Relaxed structures: MoW3Te8

A uniaxial stress strained MoW3Te8 along [001]. Positive strain is tensile. Indices refer to the conventional cell of the ordered crystal (Imm2). On the hexagonal axes of the simpler crystal in which W and Mo aren't told apart, [001] is of the type <10-10>. The atoms and the rest of the lattice relaxed, so that the only stress is the imposed one.

MoW3Te8 (Imm2), -0.75% uniaxial strain along [001], relaxed in rev-vdW-DF2 (VASP):
{"group": "Imm2", "cell": {"a": 3.541, "b": 28.227, "c": 6.078}, "sites": [["Mo", "2b", 0, 0.5, 0.3327], ["Te", "4d", 0, 0.0646, 0.668], ["Te", "4d", 0, 0.1853, 0.3326], ["Te", "4d", 0, 0.3147, 0.3326], ["Te", "4d", 0, 0.4355, 0.6668], ["W", "2a", 0, 0, 0.334], ["W", "4d", 0, 0.25, 0.6667]]}

MoW3Te8 (Imm2), -1.5% uniaxial strain along [001], relaxed in rev-vdW-DF2 (VASP):
{"group": "Imm2", "cell": {"a": 3.547, "b": 28.273, "c": 6.032}, "sites": [["Mo", "2b", 0, 0.5, 0.6671], ["Te", "4d", 0, 0.0646, 0.3311], ["Te", "4d", 0, 0.1852, 0.6682], ["Te", "4d", 0, 0.3148, 0.6683], ["Te", "4d", 0, 0.4354, 0.3324], ["W", "2a", 0, 0, 0.666], ["W", "4d", 0, 0.25, 0.3334]]}

MoW3Te8 (Imm2), -2.25% uniaxial strain along [001], relaxed in rev-vdW-DF2 (VASP):
{"group": "Imm2", "cell": {"a": 3.553, "b": 28.313, "c": 5.986}, "sites": [["Mo", "2b", 0, 0.5, 0.333], ["Te", "4d", 0, 0.0647, 0.6698], ["Te", "4d", 0, 0.1852, 0.3309], ["Te", "4d", 0, 0.3148, 0.3308], ["Te", "4d", 0, 0.4354, 0.6684], ["W", "2a", 0, 0, 0.334], ["W", "4d", 0, 0.25, 0.6666]]}

MoW3Te8 (Imm2), -2.25% uniaxial strain along [001], other dimensions held, relaxed in rev-vdW-DF2 (VASP):
{"group": "Imm2", "cell": {"a": 3.536, "b": 28.189, "c": 5.986}, "sites": [["Mo", "2b", 0, 0.5, 0.3329], ["Te", "4d", 0, 0.065, 0.6693], ["Te", "4d", 0, 0.1848, 0.3314], ["Te", "4d", 0, 0.3152, 0.3313], ["Te", "4d", 0, 0.435, 0.6679], ["W", "2a", 0, 0, 0.334], ["W", "4d", 0, 0.25, 0.6666]]}
